Relaxed structures: CoSe2

In CoSe2, one Co atom in 8 was replaced by Mg, Al or Ni. All runs used one cell of 24 atoms, in which the atoms and the lattice relaxed.

CoSe2 (Pnnm), relaxed in HSE06:
{"group": "Pnnm", "cell": {"a": 4.918, "b": 5.731, "c": 3.594}, "sites": [["Co", "2a", 0, 0, 0], ["Se", "4g", 0.2186, 0.6303, 0]]}

Mg substituting for Co in CoSe2 (Pnnm), 1 in 8, relaxed in r2SCAN:
{"group": "C2/m", "cell": {"a": 9.84, "b": 14.607, "c": 7.673, "beta": 129.86}, "sites": [["Co", "2b", 0, 0.5, 0], ["Co", "4g", 0, 0.253, 0], ["Co", "4h", 0, 0.1271, 0.5], ["Co", "4h", 0, 0.3702, 0.5], ["Mg", "2a", 0, 0, 0], ["Se", "4i", 0.0779, 0.5, 0.3726], ["Se", "4i", 0.0863, 0, 0.3948], ["Se", "8j", 0.0807, 0.2493, 0.3719], ["Se", "8j", 0.2057, 0.3755, 0.1264], ["Se", "8j", 0.2198, 0.1351, 0.1362]]}

Mg substituting for Co in CoSe2 (Pnnm), 1 in 8, relaxed in PBEsol:
{"group": "C2/m", "cell": {"a": 9.709, "b": 14.507, "c": 7.566, "beta": 129.84}, "sites": [["Co", "2b", 0, 0.5, 0], ["Co", "4g", 0, 0.2529, 0], ["Co", "4h", 0, 0.1278, 0.5], ["Co", "4h", 0, 0.3704, 0.5], ["Mg", "2a", 0, 0, 0], ["Se", "4i", 0.0741, 0.5, 0.3706], ["Se", "4i", 0.0847, 0, 0.395], ["Se", "8j", 0.0776, 0.2493, 0.3696], ["Se", "8j", 0.2051, 0.3754, 0.1292], ["Se", "8j", 0.219, 0.1358, 0.1383]]}

Mg substituting for Co in CoSe2 (Pnnm), 1 in 8, relaxed in HSE06:
{"group": "C2/m", "cell": {"a": 9.926, "b": 14.618, "c": 7.56, "beta": 129.82}, "sites": [["Co", "2b", 0, 0.5, 0], ["Co", "4g", 0, 0.2528, 0], ["Co", "4h", 0, 0.1276, 0.5], ["Co", "4h", 0, 0.3705, 0.5], ["Mg", "2a", 0, 0, 0], ["Se", "4i", 0.072, 0.5, 0.3736], ["Se", "4i", 0.0772, 0, 0.3929], ["Se", "8j", 0.083, 0.2503, 0.3731], ["Se", "8j", 0.207, 0.3761, 0.1263], ["Se", "8j", 0.2207, 0.136, 0.1325]]}

Al substituting for Co in CoSe2 (Pnnm), 1 in 8, relaxed in r2SCAN:
{"group": "C2/m", "cell": {"a": 9.87, "b": 14.483, "c": 7.646, "beta": 129.96}, "sites": [["Al", "2a", 0, 0, 0], ["Co", "2b", 0, 0.5, 0], ["Co", "4g", 0, 0.2519, 0], ["Co", "4h", 0, 0.1271, 0.5], ["Co", "4h", 0, 0.3729, 0.5], ["Se", "4i", 0.1979, 0.5, 0.6207], ["Se", "4i", 0.205, 0, 0.631], ["Se", "8j", 0.0742, 0.3755, 0.8693], ["Se", "8j", 0.0751, 0.1312, 0.8617], ["Se", "8j", 0.2076, 0.2502, 0.63]]}

Al substituting for Co in CoSe2 (Pnnm), 1 in 8, relaxed in PBEsol:
{"group": "C2/m", "cell": {"a": 9.719, "b": 14.418, "c": 7.552, "beta": 129.97}, "sites": [["Al", "2a", 0, 0, 0], ["Co", "2b", 0, 0.5, 0], ["Co", "4g", 0, 0.2516, 0], ["Co", "4h", 0, 0.1273, 0.5], ["Co", "4h", 0, 0.3724, 0.5], ["Se", "4i", 0.1959, 0.5, 0.6182], ["Se", "4i", 0.204, 0, 0.6315], ["Se", "8j", 0.0727, 0.3755, 0.8681], ["Se", "8j", 0.0756, 0.1322, 0.8614], ["Se", "8j", 0.2071, 0.2503, 0.6314]]}

Ni substituting for Co in CoSe2 (Pnnm), 1 in 8, relaxed in r2SCAN:
{"group": "C2/m", "cell": {"a": 9.77, "b": 14.461, "c": 7.588, "beta": 130.06}, "sites": [["Co", "2b", 0, 0.5, 0], ["Co", "4g", 0, 0.2504, 0], ["Co", "4h", 0, 0.1249, 0.5], ["Co", "4h", 0, 0.3732, 0.5], ["Ni", "2a", 0, 0, 0], ["Se", "4i", 0.0769, 0, 0.3735], ["Se", "4i", 0.0769, 0.5, 0.3696], ["Se", "8j", 0.0769, 0.25, 0.3696], ["Se", "8j", 0.2069, 0.3747, 0.1298], ["Se", "8j", 0.2099, 0.1267, 0.1315]]}

Ni substituting for Co in CoSe2 (Pnnm), 1 in 8, relaxed in PBEsol:
{"group": "C2/m", "cell": {"a": 9.631, "b": 14.376, "c": 7.482, "beta": 130.01}, "sites": [["Co", "2b", 0, 0.5, 0], ["Co", "4g", 0, 0.2504, 0], ["Co", "4h", 0, 0.1251, 0.5], ["Co", "4h", 0, 0.3736, 0.5], ["Ni", "2a", 0, 0, 0], ["Se", "4i", 0.0742, 0.5, 0.368], ["Se", "4i", 0.0742, 0, 0.3713], ["Se", "8j", 0.0744, 0.25, 0.3679], ["Se", "8j", 0.206, 0.3748, 0.1317], ["Se", "8j", 0.2089, 0.127, 0.1335]]}

Ni substituting for Co in CoSe2 (Pnnm), 1 in 8, relaxed in HSE06:
{"group": "C2/m", "cell": {"a": 9.747, "b": 14.461, "c": 7.545, "beta": 130.14}, "sites": [["Co", "2b", 0, 0.5, 0], ["Co", "4g", 0, 0.2497, 0], ["Co", "4h", 0, 0.1258, 0.5], ["Co", "4h", 0, 0.3725, 0.5], ["Ni", "2a", 0, 0, 0], ["Se", "4i", 0.0783, 0, 0.3786], ["Se", "4i", 0.0792, 0.5, 0.3721], ["Se", "8j", 0.0783, 0.2505, 0.3706], ["Se", "8j", 0.2072, 0.3743, 0.1282], ["Se", "8j", 0.2103, 0.1261, 0.1277]]}
